Relaxed structures: LaPd3B

Hydrostatic pressure was applied to LaPd3B. The atoms and the lattice relaxed at each pressure.

LaPd3B (Pm-3m), unstable to distortion according to a learned potential, relaxed in r2SCAN (VASP):
{"group": "Pm-3m", "cell": {"a": 4.392}, "sites": [["B", "1b", 0.5, 0.5, 0.5], ["La", "1a", 0, 0, 0], ["Pd", "3c", 0, 0.5, 0.5]]}

LaPd3B (Pm-3m), unstable to distortion according to a learned potential, relaxed in PBE (Quantum ESPRESSO):
{"group": "Pm-3m", "cell": {"a": 4.415}, "sites": [["B", "1b", 0.5, 0.5, 0.5], ["La", "1a", 0, 0, 0], ["Pd", "3c", 0, 0.5, 0.5]]}

LaPd3B (Pm-3m), unstable to distortion according to a learned potential, relaxed in LAK (VASP):
{"group": "Pm-3m", "cell": {"a": 4.477}, "sites": [["B", "1b", 0.5, 0.5, 0.5], ["La", "1a", 0, 0, 0], ["Pd", "3c", 0, 0.5, 0.5]]}

LaPd3B (Pm-3m), at 4 GPa, relaxed in r2SCAN (VASP):
{"group": "Pm-3m", "cell": {"a": 4.352}, "sites": [["B", "1b", 0.5, 0.5, 0.5], ["La", "1a", 0, 0, 0], ["Pd", "3c", 0, 0.5, 0.5]]}

LaPd3B (Pm-3m), at 4 GPa, relaxed in PBEsol (VASP):
{"group": "Pm-3m", "cell": {"a": 4.31}, "sites": [["B", "1b", 0.5, 0.5, 0.5], ["La", "1a", 0, 0, 0], ["Pd", "3c", 0, 0.5, 0.5]]}

LaPd3B (Pm-3m), at 4 GPa, relaxed in LAK (VASP):
{"group": "Pm-3m", "cell": {"a": 4.43}, "sites": [["B", "1b", 0.5, 0.5, 0.5], ["La", "1a", 0, 0, 0], ["Pd", "3c", 0, 0.5, 0.5]]}

LaPd3B (Pm-3m), at 8 GPa, relaxed in r2SCAN (VASP):
{"group": "Pm-3m", "cell": {"a": 4.317}, "sites": [["B", "1b", 0.5, 0.5, 0.5], ["La", "1a", 0, 0, 0], ["Pd", "3c", 0, 0.5, 0.5]]}

LaPd3B (Pm-3m), at 8 GPa, relaxed in PBE (Quantum ESPRESSO):
{"group": "Pm-3m", "cell": {"a": 4.335}, "sites": [["B", "1b", 0.5, 0.5, 0.5], ["La", "1a", 0, 0, 0], ["Pd", "3c", 0, 0.5, 0.5]]}

LaPd3B (Pm-3m), at 8 GPa, relaxed in PBEsol (VASP):
{"group": "Pm-3m", "cell": {"a": 4.277}, "sites": [["B", "1b", 0.5, 0.5, 0.5], ["La", "1a", 0, 0, 0], ["Pd", "3c", 0, 0.5, 0.5]]}

LaPd3B (Pm-3m), at 8 GPa, relaxed in LAK (VASP):
{"group": "Pm-3m", "cell": {"a": 4.388}, "sites": [["B", "1b", 0.5, 0.5, 0.5], ["La", "1a", 0, 0, 0], ["Pd", "3c", 0, 0.5, 0.5]]}

LaPd3B (Pm-3m), at 16 GPa, relaxed in r2SCAN (VASP):
{"group": "Pm-3m", "cell": {"a": 4.256}, "sites": [["B", "1b", 0.5, 0.5, 0.5], ["La", "1a", 0, 0, 0], ["Pd", "3c", 0, 0.5, 0.5]]}

LaPd3B (Pm-3m), at 16 GPa, relaxed in PBE (Quantum ESPRESSO):
{"group": "Pm-3m", "cell": {"a": 4.272}, "sites": [["B", "1b", 0.5, 0.5, 0.5], ["La", "1a", 0, 0, 0], ["Pd", "3c", 0, 0.5, 0.5]]}

LaPd3B (Pm-3m), at 16 GPa, relaxed in PBEsol (VASP):
{"group": "Pm-3m", "cell": {"a": 4.22}, "sites": [["B", "1b", 0.5, 0.5, 0.5], ["La", "1a", 0, 0, 0], ["Pd", "3c", 0, 0.5, 0.5]]}

LaPd3B (Pm-3m), at 16 GPa, relaxed in LAK (VASP):
{"group": "Pm-3m", "cell": {"a": 4.32}, "sites": [["B", "1b", 0.5, 0.5, 0.5], ["La", "1a", 0, 0, 0], ["Pd", "3c", 0, 0.5, 0.5]]}
